Zn4SSe2Te (P4/mmm)

Zn4SSe2Te was derived from Pb4SSe2Te (P4/mmm; itself made from Pb4SSe3 by substitution) by replacing Pb by Zn.

r2SCAN: meta-GGA DFT (our DFT code), gave the structure
HSE06: hybrid DFT (our DFT code), at the r2SCAN geometry
PBEsol: plane-wave DFT (our DFT code), relaxed for itself
SevenNet-l3i5: machine-learned potential, relaxed for itself

Computing times, on virtual CPUs of a shared Intel Xeon server
Method | k-points | One run
r2SCAN (our DFT code) | 11×11×4 | 2.9 min on 2 CPUs
r2SCAN (GPAW) | 11×11×4 | not given
PBEsol (our DFT code) | 11×11×4 | 3.1 min on 1 CPU
HSE06 (our DFT code) | 10×10×4 | 3.5 min on 8 CPUs
HISS (our DFT code) | 6×6×2 | 2.7 min on 2 CPUs
SevenNet-l3i5 | n/a | 1.4 s on 1 CPU
One run is the wall time to compute the 8-atom cell from scratch, at fixed geometry with those k-points, plus any analysis of its bands, orbitals and charges, which differs between methods.

A machine-learned potential finds that this structure, once disturbed, distorts and gains at least 132 meV per atom. The formation energy's elemental references include the S8 molecule. HSE06 tends to make a metal's bands too wide and its moments too large, so a GGA is often nearer to measurement. The density of states is a broadened average over interpolated bands, and can be 20% or more from the value at the Fermi level itself.

The crystal is tetragonal (P4/mmm). Its primitive cell in fractional coordinates:
a, b, c = 3.81, 3.81, 10.771 Å; α, β, γ = 90°, 90°, 90°
S 0 0 0.5
Se 0.5 0.5 0.2643
Se 0.5 0.5 0.7357
Te 0 0 0
Zn 0 0 0.2746
Zn 0.5 0.5 0
Zn 0 0 0.7254
Zn 0.5 0.5 0.5

At 0 K, PBEsol finds it unstable, with imaginary vibration at the zone centre (down to 96i cm⁻¹).

Property | r2SCAN | HSE06 | PBEsol | SevenNet-l3i5
Formation energy (eV/atom) | −0.456 | n/a | −0.350 | −0.355
Volume per atom (Å³) | 19.55 | n/a | 18.95 | 20.14
Density of states at E_F (states/eV per atom) | 0.18 | 0.10 | 0.28 | n/a
Highest phonon at Γ (cm⁻¹) | n/a | n/a | 271 | 235

It has no band gap in r2SCAN. It has none in HSE06 either.